Relaxed structures from a DFT study of Ta on Ge's site in GeO2 (P3121)

They can include metastable forms and reference structures, such as a clean host or a free molecule. Learned potentials proposed many of the starting structures, and made any amorphous part.

A periodic cell (Ge23O48Ta, net moment 1 μB), relaxed in DD-RSH-CAM:
72
Lattice="-4.9875 -8.6387 0 -9.9751 0 0 0 0 -11.3487" pbc="T T T"
Ge -11.095 -2.023 -11.325
O -6.524 -0.344 -10.894
O -9.226 -4.803 -10.764
O -4.292 -4.723 -10.848
O -1.709 -0.509 -10.786
O -13.904 -7.445 -10.314
O -8.664 -7.373 -10.02
O -11.223 -3.11 -9.997
O -6.193 -2.936 -10.026
Ge -5.234 -4.256 -9.487
Ta -7.736 -0.006 -9.46
Ge -2.672 0 -9.459
Ge -10.222 -4.383 -9.427
O -11.185 -5.699 -8.889
O -6.236 -5.527 -8.918
O -3.673 -1.269 -8.9
O -8.921 -1.196 -8.597
O -6.702 -8.127 -8.129
O -9.276 -3.918 -8.066
O -4.239 -3.836 -8.149
O -11.512 -8.296 -8.029
Ge -6.111 -6.615 -7.589
Ge -3.634 -2.343 -7.565
Ge -11.028 -6.735 -7.512
Ge -8.713 -2.429 -7.435
O -4.478 -6.845 -7.096
O -9.406 -6.843 -6.992
O -7.065 -2.623 -6.99
O -2.046 -2.601 -6.97
O -4.551 -1.729 -6.251
O -11.961 -6.112 -6.209
O -6.945 -6.026 -6.202
O -9.525 -1.892 -6.026
Ge -13.59 -6.296 -5.709
Ge -6.152 -1.965 -5.689
Ge -8.552 -6.235 -5.638
Ge -1.197 -2.019 -5.594
O -4.218 -4.79 -5.154
O -9.191 -4.746 -5.082
O -6.773 -0.476 -5.116
O -1.765 -0.479 -5.116
O -13.739 -7.388 -4.391
O -8.689 -7.333 -4.322
O -11.277 -3.093 -4.258
O -6.183 -3.022 -4.34
Ge -7.72 -8.636 -3.785
Ge -5.197 -4.319 -3.822
Ge -7.747 0.001 -3.783
Ge -10.188 -4.317 -3.745
O -6.284 -5.543 -3.306
O -11.172 -5.615 -3.228
O -8.748 -1.251 -3.175
O -3.696 -1.305 -3.25
O -11.76 -8.161 -2.451
O -6.755 -8.155 -2.452
O -4.199 -3.89 -2.485
O -9.207 -3.848 -2.412
Ge -6.183 -6.617 -1.971
Ge -11.139 -6.672 -1.878
Ge -3.558 -2.401 -1.932
Ge -8.599 -2.345 -1.857
O -4.537 -6.752 -1.536
O -1.953 -2.61 -1.365
O -6.97 -2.535 -1.359
O -9.538 -6.908 -1.318
O -12.051 -6.016 -0.576
O -7.033 -6.037 -0.595
O -4.415 -1.792 -0.58
O -9.461 -1.796 -0.468
Ge -3.724 -6.212 -0.129
Ge -6.037 -1.905 -0.059
Ge -8.622 -6.295 -0.002
